Computed properties of WRh (P4/mmm)

This crystal was built from NbRu (P4/mmm) by replacing Nb by Ta, then replacing Ta by W, then replacing Ru by Rh.

We optimised the atoms and lattice with plane-wave PBE in VASP, keeping the symmetry. For comparison we relaxed it with the machine-learned potential PET-MAD-S 1.6 and r2SCAN (VASP).

Computing times, on virtual CPUs of a shared server
Method | k-points | One run
PBE (VASP) | 14×14×10 | 26 s on 1 CPU
r2SCAN (VASP) | 14×14×10 | 93 s on 1 CPU
PET-MAD-S 1.6 | n/a | under 1 s on 1 CPU
One run is the wall time to compute the 2-atom cell from scratch, at fixed geometry with those k-points, plus any analysis of its bands, orbitals and charges, which differs between methods.

The density of states is a broadened average over interpolated bands, and can be 20% or more from the value at the Fermi level itself. The Fermi velocity is from interpolated bands, which at times puts it 10 to 20% too low.

data_WRh
_symmetry_space_group_name_H-M 'P4/mmm'
_symmetry_Int_Tables_number 123
_cell_length_a 2.755
_cell_length_b 2.755
_cell_length_c 3.935
_cell_angle_alpha 90
_cell_angle_beta 90
_cell_angle_gamma 90
loop_
_atom_site_label
_atom_site_fract_x
_atom_site_fract_y
_atom_site_fract_z
W1 0 0 0
Rh1 0.5 0.5 0.5

Formation energy (eV/atom): PBE gives −0.165, PET-MAD-S 1.6 gives −0.133, r2SCAN gives −0.146
Volume per atom (Å³): PBE gives 14.93, PET-MAD-S 1.6 gives 14.64, r2SCAN gives 14.55
Bulk modulus (GPa): PBE gives 295, PET-MAD-S 1.6 gives 280
Density of states at E_F (states/eV per atom): PBE gives 0.49, r2SCAN gives 0.44
Shear modulus (GPa): PBE gives 156, PET-MAD-S 1.6 gives 119
Debye temperature from elasticity (K): PBE gives 422, PET-MAD-S 1.6 gives 368
Highest phonon at Γ (cm⁻¹): PBE gives 176, PET-MAD-S 1.6 gives 195, r2SCAN gives 181
Mean Fermi velocity (10⁵ m/s): PBE gives 7.3, r2SCAN gives 7.9

It has no band gap in PBE, and the states at the Fermi level are mainly W d and Rh d.

At 0 K, PBE finds no imaginary vibration at the zone centre.